Relaxed structures: SrGe2I6

Biaxial strain was applied to SrGe2I6 in the (001) plane. Positive strain is tensile. Indices refer to the conventional cell of the ordered crystal (C2/m). The atoms and the rest of the lattice relaxed, so that the only stress is the imposed one.

SrGe2I6 (C2/m), relaxed in LDA (SIESTA):
{"group": "C2/m", "cell": {"a": 18.054, "b": 4.294, "c": 8.564, "beta": 100.43}, "sites": [["Ge", "4i", 0.1698, 0.5, 0.3418], ["I", "4i", 0.0005, 0.5, 0.2736], ["I", "4i", 0.1639, 0, 0.5834], ["I", "4i", 0.1802, 0, 0.1022], ["Sr", "2a", 0, 0, 0]]}

SrGe2I6 (C2/m), -2% biaxial strain in the (001) plane, relaxed in r2SCAN+rVV10 (VASP):
{"group": "C2/m", "cell": {"a": 18.24, "b": 4.292, "c": 9.064, "beta": 101.47}, "sites": [["Ge", "4i", 0.1707, 0.5, 0.3422], ["I", "4i", 0, 0.5, 0.2662], ["I", "4i", 0.164, 0, 0.5725], ["I", "4i", 0.1816, 0, 0.113], ["Sr", "2a", 0, 0, 0]]}

SrGe2I6 (C2/m), -2% biaxial strain in the (001) plane, relaxed in rev-vdW-DF2 (VASP):
{"group": "C2/m", "cell": {"a": 18.222, "b": 4.3, "c": 9.022, "beta": 101.37}, "sites": [["Ge", "4i", 0.17, 0.5, 0.3416], ["I", "4i", 0.0011, 0.5, 0.7333], ["I", "4i", 0.1633, 0, 0.5749], ["I", "4i", 0.1815, 0, 0.1097], ["Sr", "2a", 0, 0, 0]]}

SrGe2I6 (C2/m), -2% biaxial strain in the (001) plane, relaxed in LDA (SIESTA):
{"group": "C2/m", "cell": {"a": 17.688, "b": 4.209, "c": 8.82, "beta": 100.69}, "sites": [["Ge", "4i", 0.1697, 0.5, 0.3416], ["I", "4i", 0.0026, 0.5, 0.7311], ["I", "4i", 0.161, 0, 0.5769], ["I", "4i", 0.1833, 0, 0.1076], ["Sr", "2a", 0, 0, 0]]}

SrGe2I6 (C2/m), -1% biaxial strain in the (001) plane, relaxed in r2SCAN+rVV10 (VASP):
{"group": "C2/m", "cell": {"a": 18.426, "b": 4.336, "c": 8.935, "beta": 101.37}, "sites": [["Ge", "4i", 0.1709, 0.5, 0.342], ["I", "4i", 0.0017, 0.5, 0.2687], ["I", "4i", 0.1654, 0, 0.5755], ["I", "4i", 0.1801, 0, 0.1103], ["Sr", "2a", 0, 0, 0]]}

SrGe2I6 (C2/m), -1% biaxial strain in the (001) plane, relaxed in rev-vdW-DF2 (VASP):
{"group": "C2/m", "cell": {"a": 18.408, "b": 4.343, "c": 8.898, "beta": 101.26}, "sites": [["Ge", "4i", 0.17, 0.5, 0.3416], ["I", "4i", 0.0005, 0.5, 0.269], ["I", "4i", 0.1647, 0, 0.5778], ["I", "4i", 0.1799, 0, 0.1072], ["Sr", "2a", 0, 0, 0]]}

SrGe2I6 (C2/m), -1% biaxial strain in the (001) plane, relaxed in LDA (SIESTA):
{"group": "C2/m", "cell": {"a": 17.869, "b": 4.252, "c": 8.676, "beta": 100.48}, "sites": [["Ge", "4i", 0.1697, 0.5, 0.3419], ["I", "4i", 0.001, 0.5, 0.7282], ["I", "4i", 0.1625, 0, 0.5807], ["I", "4i", 0.1816, 0, 0.1046], ["Sr", "2a", 0, 0, 0]]}

SrGe2I6 (C2/m), +1% biaxial strain in the (001) plane, relaxed in r2SCAN+rVV10 (VASP):
{"group": "C2/m", "cell": {"a": 18.792, "b": 4.423, "c": 8.755, "beta": 101.59}, "sites": [["Ge", "4i", 0.1712, 0.5, 0.3415], ["I", "4i", 0.0046, 0.5, 0.2712], ["I", "4i", 0.1679, 0, 0.5788], ["I", "4i", 0.1776, 0, 0.1067], ["Sr", "2a", 0, 0, 0]]}

SrGe2I6 (C2/m), +1% biaxial strain in the (001) plane, relaxed in rev-vdW-DF2 (VASP):
{"group": "C2/m", "cell": {"a": 18.774, "b": 4.431, "c": 8.723, "beta": 101.45}, "sites": [["Ge", "4i", 0.1703, 0.5, 0.3414], ["I", "4i", 0.0034, 0.5, 0.2714], ["I", "4i", 0.1671, 0, 0.5811], ["I", "4i", 0.1775, 0, 0.1038], ["Sr", "2a", 0, 0, 0]]}

SrGe2I6 (C2/m), +1% biaxial strain in the (001) plane, relaxed in LDA (SIESTA):
{"group": "C2/m", "cell": {"a": 18.225, "b": 4.337, "c": 8.484, "beta": 100.58}, "sites": [["Ge", "4i", 0.1699, 0.5, 0.3415], ["I", "4i", 0.0018, 0.5, 0.2744], ["I", "4i", 0.1649, 0, 0.5846], ["I", "4i", 0.179, 0, 0.1006], ["Sr", "2a", 0, 0, 0]]}

SrGe2I6 (C2/m), +2% biaxial strain in the (001) plane, relaxed in r2SCAN+rVV10 (VASP):
{"group": "C2/m", "cell": {"a": 18.977, "b": 4.467, "c": 8.689, "beta": 101.86}, "sites": [["Ge", "4i", 0.1713, 0.5, 0.3413], ["I", "4i", 0.0061, 0.5, 0.2718], ["I", "4i", 0.169, 0, 0.5797], ["I", "4i", 0.1765, 0, 0.1055], ["Sr", "2a", 0, 0, 0]]}

SrGe2I6 (C2/m), +2% biaxial strain in the (001) plane, relaxed in rev-vdW-DF2 (VASP):
{"group": "C2/m", "cell": {"a": 18.959, "b": 4.475, "c": 8.657, "beta": 101.71}, "sites": [["Ge", "4i", 0.1705, 0.5, 0.3412], ["I", "4i", 0.0049, 0.5, 0.272], ["I", "4i", 0.1682, 0, 0.5819], ["I", "4i", 0.1764, 0, 0.1026], ["Sr", "2a", 0, 0, 0]]}

SrGe2I6 (C2/m), +2% biaxial strain in the (001) plane, relaxed in LDA (SIESTA):
{"group": "C2/m", "cell": {"a": 18.404, "b": 4.38, "c": 8.414, "beta": 100.82}, "sites": [["Ge", "4i", 0.1701, 0.5, 0.3411], ["I", "4i", 0.0033, 0.5, 0.2749], ["I", "4i", 0.166, 0, 0.5853], ["I", "4i", 0.1779, 0, 0.0991], ["Sr", "2a", 0, 0, 0]]}

SrGe2I6 (C2/m), +2% biaxial strain in the (001) plane, other dimensions held, relaxed in r2SCAN+rVV10 (VASP):
{"group": "C2/m", "cell": {"a": 18.984, "b": 4.467, "c": 8.844, "beta": 101.65}, "sites": [["Ge", "4i", 0.1714, 0.5, 0.3416], ["I", "4i", 0.006, 0.5, 0.269], ["I", "4i", 0.1689, 0, 0.5765], ["I", "4i", 0.1768, 0, 0.1096], ["Sr", "2a", 0, 0, 0]]}

SrGe2I6 (C2/m), +2% biaxial strain in the (001) plane, other dimensions held, relaxed in rev-vdW-DF2 (VASP):
{"group": "C2/m", "cell": {"a": 18.966, "b": 4.475, "c": 8.807, "beta": 101.52}, "sites": [["Ge", "4i", 0.1706, 0.5, 0.3414], ["I", "4i", 0.0048, 0.5, 0.2694], ["I", "4i", 0.1681, 0, 0.5788], ["I", "4i", 0.1766, 0, 0.1064], ["Sr", "2a", 0, 0, 0]]}

SrGe2I6 (C2/m), +2% biaxial strain in the (001) plane, other dimensions held, relaxed in LDA (SIESTA):
{"group": "C2/m", "cell": {"a": 18.411, "b": 4.38, "c": 8.577, "beta": 100.68}, "sites": [["Ge", "4i", 0.1702, 0.5, 0.3416], ["I", "4i", 0.0033, 0.5, 0.2724], ["I", "4i", 0.1658, 0, 0.5816], ["I", "4i", 0.1782, 0, 0.1036], ["Sr", "2a", 0, 0, 0]]}
